Relaxed structures: SrCaCu2O4

Biaxial strain was applied to SrCaCu2O4 in the (110) plane. Positive strain is tensile. The atoms and the rest of the lattice relaxed, so that the only stress is the imposed one.

SrCaCu2O4 (P4/mmm), -1% biaxial strain in the (110) plane, relaxed in PBEsol (VASP):
{"group": "Cmmm", "cell": {"a": 5.401, "b": 5.482, "c": 6.52}, "sites": [["Ca", "2b", 0, 0.5, 0], ["Cu", "4k", 0, 0, 0.2297], ["O", "8m", 0.25, 0.25, 0.2363], ["Sr", "2c", 0, 0.5, 0.5]]}

SrCaCu2O4 (P4/mmm), -2% biaxial strain in the (110) plane, relaxed in PBEsol (VASP):
{"group": "Cmmm", "cell": {"a": 5.347, "b": 5.509, "c": 6.454}, "sites": [["Ca", "2b", 0, 0.5, 0], ["Cu", "4k", 0, 0, 0.2296], ["O", "8m", 0.25, 0.25, 0.2363], ["Sr", "2c", 0, 0.5, 0.5]]}

SrCaCu2O4 (P4/mmm), -3% biaxial strain in the (110) plane, relaxed in PBEsol (VASP):
{"group": "Cmmm", "cell": {"a": 5.292, "b": 5.537, "c": 6.389}, "sites": [["Ca", "2b", 0, 0.5, 0], ["Cu", "4k", 0, 0, 0.2295], ["O", "8m", 0.25, 0.25, 0.2363], ["Sr", "2c", 0, 0.5, 0.5]]}

SrCaCu2O4 (P4/mmm), -3% biaxial strain in the (110) plane, other dimensions held, relaxed in PBEsol (VASP):
{"group": "Cmmm", "cell": {"a": 5.292, "b": 5.456, "c": 6.389}, "sites": [["Ca", "2b", 0, 0.5, 0], ["Cu", "4k", 0, 0, 0.2293], ["O", "8m", 0.25, 0.25, 0.2362], ["Sr", "2c", 0, 0.5, 0.5]]}
